Relaxed structures: Ni2Ag2Cu2Al9

In Ni2Ag2Cu2Al9, one Cu atom in 6 (site 2 of 2) was replaced by Mg or Fe. All runs used one cell of 45 atoms, in which the atoms and the lattice relaxed.

Ni2Ag2Cu2Al9 (P3m1), relaxed in r2SCAN+rVV10:
{"group": "P3m1", "cell": {"a": 4.159, "c": 15.104}, "sites": [["Ag", "1b", "1/3", "2/3", 0.9396], ["Ag", "1c", "2/3", "1/3", 0.0587], ["Al", "1a", 0, 0, 0.3517], ["Al", "1a", 0, 0, 0.6697], ["Al", "1a", 0, 0, 0.9975], ["Al", "1b", "1/3", "2/3", 0.1299], ["Al", "1b", "1/3", "2/3", 0.4514], ["Al", "1b", "1/3", "2/3", 0.7696], ["Al", "1c", "2/3", "1/3", 0.2293], ["Al", "1c", "2/3", "1/3", 0.5452], ["Al", "1c", "2/3", "1/3", 0.8639], ["Cu", "1b", "1/3", "2/3", 0.2899], ["Cu", "1b", "1/3", "2/3", 0.611], ["Ni", "1c", "2/3", "1/3", 0.386], ["Ni", "1c", "2/3", "1/3", 0.7066]]}

Ni2Ag2Cu2Al9 (P3m1), relaxed in HSE06:
{"group": "P3m1", "cell": {"a": 4.186, "c": 15.13}, "sites": [["Ag", "1b", "1/3", "2/3", 0.0595], ["Ag", "1c", "2/3", "1/3", 0.9427], ["Al", "1a", 0, 0, 0.0031], ["Al", "1a", 0, 0, 0.3289], ["Al", "1a", 0, 0, 0.6464], ["Al", "1b", "1/3", "2/3", 0.23], ["Al", "1b", "1/3", "2/3", 0.5484], ["Al", "1b", "1/3", "2/3", 0.8699], ["Al", "1c", "2/3", "1/3", 0.1374], ["Al", "1c", "2/3", "1/3", 0.4554], ["Al", "1c", "2/3", "1/3", 0.7713], ["Cu", "1b", "1/3", "2/3", 0.3885], ["Cu", "1b", "1/3", "2/3", 0.7095], ["Ni", "1c", "2/3", "1/3", 0.2942], ["Ni", "1c", "2/3", "1/3", 0.6148]]}

Mg substituting for Cu (site 2 of 2) in Ni2Ag2Cu2Al9 (P3m1), 1 in 6, relaxed in r2SCAN:
{"group": "P31m", "cell": {"a": 7.261, "c": 15.222}, "sites": [["Ag", "1a", 0, 0, 0.0637], ["Ag", "2b", "1/3", "2/3", 0.0615], ["Ag", "3c", 0, 0.6627, 0.943], ["Al", "1a", 0, 0, 0.2306], ["Al", "1a", 0, 0, 0.5425], ["Al", "1a", 0, 0, 0.8807], ["Al", "2b", "1/3", "2/3", 0.2309], ["Al", "2b", "1/3", "2/3", 0.5469], ["Al", "2b", "1/3", "2/3", 0.8722], ["Al", "3c", 0, 0.3312, 0.0055], ["Al", "3c", 0, 0.3335, 0.3294], ["Al", "3c", 0, 0.3437, 0.6386], ["Al", "3c", 0, 0.6429, 0.773], ["Al", "3c", 0, 0.6649, 0.4537], ["Al", "3c", 0, 0.6653, 0.1373], ["Cu", "1a", 0, 0, 0.3869], ["Cu", "2b", "1/3", "2/3", 0.3888], ["Cu", "2b", "1/3", "2/3", 0.7097], ["Mg", "1a", 0, 0, 0.7106], ["Ni", "3c", 0, 0.6662, 0.2935], ["Ni", "3c", 0, 0.6739, 0.6141]]}

Mg substituting for Cu (site 2 of 2) in Ni2Ag2Cu2Al9 (P3m1), 1 in 6, relaxed in PBEsol:
{"group": "P31m", "cell": {"a": 7.247, "c": 15.196}, "sites": [["Ag", "1a", 0, 0, 0.0633], ["Ag", "2b", "1/3", "2/3", 0.061], ["Ag", "3c", 0, 0.6627, 0.9436], ["Al", "1a", 0, 0, 0.2301], ["Al", "1a", 0, 0, 0.5424], ["Al", "1a", 0, 0, 0.8808], ["Al", "2b", "1/3", "2/3", 0.2304], ["Al", "2b", "1/3", "2/3", 0.5465], ["Al", "2b", "1/3", "2/3", 0.8721], ["Al", "3c", 0, 0.3312, 0.0057], ["Al", "3c", 0, 0.3335, 0.3298], ["Al", "3c", 0, 0.3434, 0.6383], ["Al", "3c", 0, 0.6423, 0.7735], ["Al", "3c", 0, 0.665, 0.4538], ["Al", "3c", 0, 0.6652, 0.1373], ["Cu", "1a", 0, 0, 0.3865], ["Cu", "2b", "1/3", "2/3", 0.3883], ["Cu", "2b", "1/3", "2/3", 0.7092], ["Mg", "1a", 0, 0, 0.7112], ["Ni", "3c", 0, 0.6661, 0.2938], ["Ni", "3c", 0, 0.6738, 0.6144]]}

Mg substituting for Cu (site 2 of 2) in Ni2Ag2Cu2Al9 (P3m1), 1 in 6, relaxed in r2SCAN+rVV10:
{"group": "P31m", "cell": {"a": 7.245, "c": 15.187}, "sites": [["Ag", "1a", 0, 0, 0.0633], ["Ag", "2b", "1/3", "2/3", 0.0613], ["Ag", "3c", 0, 0.6629, 0.9433], ["Al", "1a", 0, 0, 0.2304], ["Al", "1a", 0, 0, 0.5424], ["Al", "1a", 0, 0, 0.8805], ["Al", "2b", "1/3", "2/3", 0.2307], ["Al", "2b", "1/3", "2/3", 0.5468], ["Al", "2b", "1/3", "2/3", 0.8723], ["Al", "3c", 0, 0.3313, 0.0056], ["Al", "3c", 0, 0.3335, 0.3295], ["Al", "3c", 0, 0.3436, 0.6388], ["Al", "3c", 0, 0.6433, 0.7733], ["Al", "3c", 0, 0.6648, 0.4537], ["Al", "3c", 0, 0.6653, 0.1372], ["Cu", "1a", 0, 0, 0.3867], ["Cu", "2b", "1/3", "2/3", 0.3886], ["Cu", "2b", "1/3", "2/3", 0.7097], ["Mg", "1a", 0, 0, 0.7105], ["Ni", "3c", 0, 0.6662, 0.2935], ["Ni", "3c", 0, 0.6737, 0.6142]]}

Mg substituting for Cu (site 2 of 2) in Ni2Ag2Cu2Al9 (P3m1), 1 in 6, relaxed in HSE06:
{"group": "P31m", "cell": {"a": 7.294, "c": 15.198}, "sites": [["Ag", "1a", 0, 0, 0.0621], ["Ag", "2b", "1/3", "2/3", 0.0603], ["Ag", "3c", 0, 0.6634, 0.945], ["Al", "1a", 0, 0, 0.2296], ["Al", "1a", 0, 0, 0.5421], ["Al", "1a", 0, 0, 0.8798], ["Al", "2b", "1/3", "2/3", 0.2301], ["Al", "2b", "1/3", "2/3", 0.5465], ["Al", "2b", "1/3", "2/3", 0.872], ["Al", "3c", 0, 0.3316, 0.0067], ["Al", "3c", 0, 0.3335, 0.328], ["Al", "3c", 0, 0.3431, 0.6365], ["Al", "3c", 0, 0.6442, 0.7742], ["Al", "3c", 0, 0.6649, 0.4545], ["Al", "3c", 0, 0.6652, 0.1384], ["Cu", "1a", 0, 0, 0.3859], ["Cu", "2b", "1/3", "2/3", 0.388], ["Cu", "2b", "1/3", "2/3", 0.7091], ["Mg", "1a", 0, 0, 0.7104], ["Ni", "3c", 0, 0.6661, 0.2944], ["Ni", "3c", 0, 0.6738, 0.6152]]}

Fe substituting for Cu (site 2 of 2) in Ni2Ag2Cu2Al9 (P3m1), 1 in 6, relaxed in r2SCAN:
{"group": "P31m", "cell": {"a": 7.203, "c": 15.152}, "sites": [["Ag", "1a", 0, 0, 0.0594], ["Ag", "2b", "1/3", "2/3", 0.061], ["Ag", "3c", 0, 0.6668, 0.9409], ["Al", "1a", 0, 0, 0.2308], ["Al", "1a", 0, 0, 0.5519], ["Al", "1a", 0, 0, 0.8643], ["Al", "2b", "1/3", "2/3", 0.2304], ["Al", "2b", "1/3", "2/3", 0.5496], ["Al", "2b", "1/3", "2/3", 0.8688], ["Al", "3c", 0, 0.3242, 0.6556], ["Al", "3c", 0, 0.3333, 0.3305], ["Al", "3c", 0, 0.3335, 0.0004], ["Al", "3c", 0, 0.6653, 0.4548], ["Al", "3c", 0, 0.6674, 0.1362], ["Al", "3c", 0, 0.6842, 0.7685], ["Cu", "1a", 0, 0, 0.3903], ["Cu", "2b", "1/3", "2/3", 0.3884], ["Cu", "2b", "1/3", "2/3", 0.7091], ["Fe", "1a", 0, 0, 0.7083], ["Ni", "3c", 0, 0.6581, 0.6128], ["Ni", "3c", 0, 0.6671, 0.2936]]}

Fe substituting for Cu (site 2 of 2) in Ni2Ag2Cu2Al9 (P3m1), 1 in 6, relaxed in PBEsol:
{"group": "P31m", "cell": {"a": 7.19, "c": 15.123}, "sites": [["Ag", "1a", 0, 0, 0.0589], ["Ag", "2b", "1/3", "2/3", 0.0604], ["Ag", "3c", 0, 0.6663, 0.9415], ["Al", "1a", 0, 0, 0.2303], ["Al", "1a", 0, 0, 0.5518], ["Al", "1a", 0, 0, 0.8648], ["Al", "2b", "1/3", "2/3", 0.2298], ["Al", "2b", "1/3", "2/3", 0.5492], ["Al", "2b", "1/3", "2/3", 0.8686], ["Al", "3c", 0, 0.3243, 0.6558], ["Al", "3c", 0, 0.3332, 0.0004], ["Al", "3c", 0, 0.3332, 0.3307], ["Al", "3c", 0, 0.6656, 0.4549], ["Al", "3c", 0, 0.6674, 0.1361], ["Al", "3c", 0, 0.6836, 0.7691], ["Cu", "1a", 0, 0, 0.39], ["Cu", "2b", "1/3", "2/3", 0.3879], ["Cu", "2b", "1/3", "2/3", 0.7087], ["Fe", "1a", 0, 0, 0.7084], ["Ni", "3c", 0, 0.6578, 0.6133], ["Ni", "3c", 0, 0.667, 0.2939]]}

Fe substituting for Cu (site 2 of 2) in Ni2Ag2Cu2Al9 (P3m1), 1 in 6, relaxed in r2SCAN+rVV10:
{"group": "P31m", "cell": {"a": 7.186, "c": 15.119}, "sites": [["Ag", "1a", 0, 0, 0.0591], ["Ag", "2b", "1/3", "2/3", 0.0608], ["Ag", "3c", 0, 0.6667, 0.9412], ["Al", "1a", 0, 0, 0.2306], ["Al", "1a", 0, 0, 0.5519], ["Al", "1a", 0, 0, 0.8645], ["Al", "2b", "1/3", "2/3", 0.2301], ["Al", "2b", "1/3", "2/3", 0.5495], ["Al", "2b", "1/3", "2/3", 0.8689], ["Al", "3c", 0, 0.3243, 0.6558], ["Al", "3c", 0, 0.3333, 0.3306], ["Al", "3c", 0, 0.3334, 0.0005], ["Al", "3c", 0, 0.6654, 0.4548], ["Al", "3c", 0, 0.6674, 0.136], ["Al", "3c", 0, 0.6839, 0.7687], ["Cu", "1a", 0, 0, 0.3901], ["Cu", "2b", "1/3", "2/3", 0.3883], ["Cu", "2b", "1/3", "2/3", 0.7091], ["Fe", "1a", 0, 0, 0.7084], ["Ni", "3c", 0, 0.6582, 0.6129], ["Ni", "3c", 0, 0.6671, 0.2936]]}

Fe substituting for Cu (site 2 of 2) in Ni2Ag2Cu2Al9 (P3m1), 1 in 6, relaxed in HSE06:
{"group": "P31m", "cell": {"a": 7.224, "c": 15.162}, "sites": [["Ag", "1a", 0, 0, 0.0585], ["Ag", "2b", "1/3", "2/3", 0.0603], ["Ag", "3c", 0, 0.6672, 0.9419], ["Al", "1a", 0, 0, 0.2305], ["Al", "1a", 0, 0, 0.5528], ["Al", "1a", 0, 0, 0.8632], ["Al", "2b", "1/3", "2/3", 0.2299], ["Al", "2b", "1/3", "2/3", 0.5497], ["Al", "2b", "1/3", "2/3", 0.8686], ["Al", "3c", 0, 0.3222, 0.6553], ["Al", "3c", 0, 0.3333, 0.3294], ["Al", "3c", 0, 0.3336, 0.0001], ["Al", "3c", 0, 0.6651, 0.4554], ["Al", "3c", 0, 0.6676, 0.1373], ["Al", "3c", 0, 0.6867, 0.7683], ["Cu", "1a", 0, 0, 0.3902], ["Cu", "2b", "1/3", "2/3", 0.3879], ["Cu", "2b", "1/3", "2/3", 0.7087], ["Fe", "1a", 0, 0, 0.708], ["Ni", "3c", 0, 0.6575, 0.6136], ["Ni", "3c", 0, 0.6672, 0.2943]]}
